Relaxed structures: Sc4Rh2PtGa

In Sc4Rh2PtGa, one Ga atom in 4 was replaced by Al, Zn or Sn. All runs used one cell of 32 atoms, in which the atoms and the lattice relaxed.

Sc4Rh2PtGa (R-3m), relaxed in HSE06:
{"group": "R-3m", "cell": {"a": 4.604, "c": 22.752}, "sites": [["Ga", "3b", 0, 0, 0.5], ["Pt", "3a", 0, 0, 0], ["Rh", "6c", 0, 0, 0.2506], ["Sc", "6c", 0, 0, 0.123], ["Sc", "6c", 0, 0, 0.3736]]}

Al substituting for Ga in Sc4Rh2PtGa (R-3m), 1 in 4, relaxed in r2SCAN:
{"group": "R-3m", "cell": {"a": 9.226, "c": 22.716}, "sites": [["Al", "3a", 0, 0, 0], ["Ga", "9e", 0, 0.5, 0], ["Pt", "3b", 0, 0, 0.5], ["Pt", "9d", 0, 0.5, 0.5], ["Rh", "6c", 0, 0, 0.25], ["Rh", "18h", 0.0044, 0.5022, 0.7486], ["Sc", "6c", 0, 0, 0.1273], ["Sc", "6c", 0, 0, 0.3769], ["Sc", "18h", 0.0006, 0.5003, 0.1264], ["Sc", "18h", 0.0026, 0.5013, 0.3772]]}

Al substituting for Ga in Sc4Rh2PtGa (R-3m), 1 in 4, relaxed in PBEsol:
{"group": "R-3m", "cell": {"a": 9.154, "c": 22.549}, "sites": [["Al", "3b", 0, 0, 0.5], ["Ga", "9d", 0, 0.5, 0.5], ["Pt", "3a", 0, 0, 0], ["Pt", "9e", 0, 0.5, 0], ["Rh", "6c", 0, 0, 0.2502], ["Rh", "18h", 0.004, 0.502, 0.249], ["Sc", "6c", 0, 0, 0.1231], ["Sc", "6c", 0, 0, 0.3727], ["Sc", "18h", 0.0006, 0.5003, 0.6264], ["Sc", "18h", 0.0026, 0.5013, 0.8771]]}

Al substituting for Ga in Sc4Rh2PtGa (R-3m), 1 in 4, relaxed in HSE06:
{"group": "R-3m", "cell": {"a": 9.216, "c": 22.75}, "sites": [["Al", "3a", 0, 0, 0], ["Ga", "9e", 0, 0.5, 0], ["Pt", "3b", 0, 0, 0.5], ["Pt", "9d", 0, 0.5, 0.5], ["Rh", "6c", 0, 0, 0.2491], ["Rh", "18h", 0.0036, 0.5018, 0.7496], ["Sc", "6c", 0, 0, 0.1271], ["Sc", "6c", 0, 0, 0.3769], ["Sc", "18h", 0.0002, 0.5001, 0.1264], ["Sc", "18h", 0.0022, 0.5011, 0.3773]]}

Zn substituting for Ga in Sc4Rh2PtGa (R-3m), 1 in 4, relaxed in r2SCAN:
{"group": "R-3m", "cell": {"a": 9.211, "c": 22.697}, "sites": [["Ga", "9d", 0, 0.5, 0.5], ["Pt", "3a", 0, 0, 0], ["Pt", "9e", 0, 0.5, 0], ["Rh", "6c", 0, 0, 0.2497], ["Rh", "18h", 0.0002, 0.5001, 0.2497], ["Sc", "6c", 0, 0, 0.1232], ["Sc", "6c", 0, 0, 0.374], ["Sc", "18h", 0.0002, 0.5001, 0.3737], ["Sc", "18h", 0.0013, 0.5007, 0.1234], ["Zn", "3b", 0, 0, 0.5]]}

Zn substituting for Ga in Sc4Rh2PtGa (R-3m), 1 in 4, relaxed in PBEsol:
{"group": "R-3m", "cell": {"a": 9.14, "c": 22.526}, "sites": [["Ga", "9e", 0, 0.5, 0], ["Pt", "3b", 0, 0, 0.5], ["Pt", "9d", 0, 0.5, 0.5], ["Rh", "6c", 0, 0, 0.2501], ["Rh", "18h", 0.0001, 0.5, 0.75], ["Sc", "6c", 0, 0, 0.1259], ["Sc", "6c", 0, 0, 0.3768], ["Sc", "18h", 0.0002, 0.5001, 0.8737], ["Sc", "18h", 0.0014, 0.5007, 0.6234], ["Zn", "3a", 0, 0, 0]]}

Zn substituting for Ga in Sc4Rh2PtGa (R-3m), 1 in 4, relaxed in HSE06:
{"group": "R-3m", "cell": {"a": 9.205, "c": 22.741}, "sites": [["Ga", "9e", 0, 0.5, 0], ["Pt", "3b", 0, 0, 0.5], ["Pt", "9d", 0, 0.5, 0.5], ["Rh", "6c", 0, 0, 0.2494], ["Rh", "18h", 0.0002, 0.5001, 0.7505], ["Sc", "6c", 0, 0, 0.1261], ["Sc", "6c", 0, 0, 0.377], ["Sc", "18h", 0.0001, 0.5, 0.8737], ["Sc", "18h", 0.0009, 0.5005, 0.6231], ["Zn", "3a", 0, 0, 0]]}

Sn substituting for Ga in Sc4Rh2PtGa (R-3m), 1 in 4, relaxed in r2SCAN:
{"group": "R-3m", "cell": {"a": 9.254, "c": 22.82}, "sites": [["Ga", "9e", 0, 0.5, 0], ["Pt", "3b", 0, 0, 0.5], ["Pt", "9d", 0, 0.5, 0.5], ["Rh", "6c", 0, 0, 0.2502], ["Rh", "18h", 0.0015, 0.5008, 0.7495], ["Sc", "6c", 0, 0, 0.1293], ["Sc", "6c", 0, 0, 0.3775], ["Sc", "18h", 0.0026, 0.5013, 0.1266], ["Sc", "18h", 0.0077, 0.5039, 0.3781], ["Sn", "3a", 0, 0, 0]]}

Sn substituting for Ga in Sc4Rh2PtGa (R-3m), 1 in 4, relaxed in PBEsol:
{"group": "R-3m", "cell": {"a": 9.18, "c": 22.655}, "sites": [["Ga", "9d", 0, 0.5, 0.5], ["Pt", "3a", 0, 0, 0], ["Pt", "9e", 0, 0.5, 0], ["Rh", "6c", 0, 0, 0.2501], ["Rh", "18h", 0.0015, 0.5007, 0.2498], ["Sc", "6c", 0, 0, 0.1226], ["Sc", "6c", 0, 0, 0.3708], ["Sc", "18h", 0.0024, 0.5012, 0.6266], ["Sc", "18h", 0.0076, 0.5038, 0.8781], ["Sn", "3b", 0, 0, 0.5]]}

Sn substituting for Ga in Sc4Rh2PtGa (R-3m), 1 in 4, relaxed in HSE06:
{"group": "R-3m", "cell": {"a": 9.243, "c": 22.867}, "sites": [["Ga", "9d", 0, 0.5, 0.5], ["Pt", "3a", 0, 0, 0], ["Pt", "9e", 0, 0.5, 0], ["Rh", "6c", 0, 0, 0.2507], ["Rh", "18h", 0.0021, 0.501, 0.2506], ["Sc", "6c", 0, 0, 0.1225], ["Sc", "6c", 0, 0, 0.3708], ["Sc", "18h", 0.0023, 0.5012, 0.6266], ["Sc", "18h", 0.0075, 0.5037, 0.8782], ["Sn", "3b", 0, 0, 0.5]]}
